Monoclinic Ni6Cu4AlGa from first principles

This crystal was derived from Ni3Cu2Ga (P-3m1) by replacing 50% of the Ga by Al in an ordered pattern.

How was it computed?
PBEsol: plane-wave DFT (our DFT code), gave the structure
HSE06: hybrid DFT (our DFT code), relaxed for itself
SevenNet-l3i5: machine-learned potential, relaxed for itself
r2SCAN: meta-GGA DFT (VASP), at the PBEsol geometry

Computing times, on virtual CPUs of a shared Intel Xeon server
Method | k-points | One run
PBEsol (our DFT code) | 12×12×12 | 3.2 min on 4 CPUs
r2SCAN (VASP) | 12×12×12 | not given
HISS (our DFT code) | 11×11×11 | 6.2 min on 16 CPUs
HSE06 (our DFT code) | 11×11×11 | 6.5 min on 16 CPUs
SevenNet-l3i5 | n/a | 1.3 s on 1 CPU
One run is the wall time to compute the 12-atom cell from scratch, at fixed geometry with those k-points, plus any analysis of its bands, orbitals and charges, which differs between methods.

A machine-learned potential finds that this structure, once disturbed, distorts and gains at least 13 meV per atom. The properties listed below are for a state with no moment on Ni. HSE06 tends to make a metal's bands too wide and its moments too large, so a GGA is often nearer to measurement. The density of states is a broadened average over interpolated bands, and can be 20% or more from the value at the Fermi level itself. The k-mesh alone changes the proportions of a cell here by 3.6%, so axial ratios and single lattice constants are uncertain by about that much.

What does the calculation predict?
Method | Formation energy (eV/atom) | Volume per atom (Å³) | Bulk modulus (GPa) | Density of states within 0.4 eV of E_F (states/eV per atom)
PBEsol | −0.213 | 11.07 | n/a | 0.51
HSE06 | −0.178 | 11.30 | n/a | 0.27
SevenNet-l3i5 | −0.224 | 11.38 | 164 | n/a
r2SCAN | n/a | n/a | n/a | 0.45

It has no band gap in PBEsol, and the states at the Fermi level are mainly Ni d. It has none in HISS or HSE06 either.

What is known of its stability?
At 0 K, SevenNet-l3i5 finds no imaginary vibration in a supercell of 24 atoms.

Where are the atoms?
The crystal is monoclinic, C2/m (No. 12), with a = 11.705 Å, b = 4.012 Å, c = 6.798 Å, β = 123.7°. Its sites are Ni 4i (0.2494, 0, 0.248), 4i (0.4184, 0, 0.085), 4i (0.0810, 0, 0.413); Cu 4i (0.3288, 0, 0.661), 4i (0.8301, 0, 0.166); Al 2d (0, 1/2, 1/2); Ga 2a (0, 0, 0).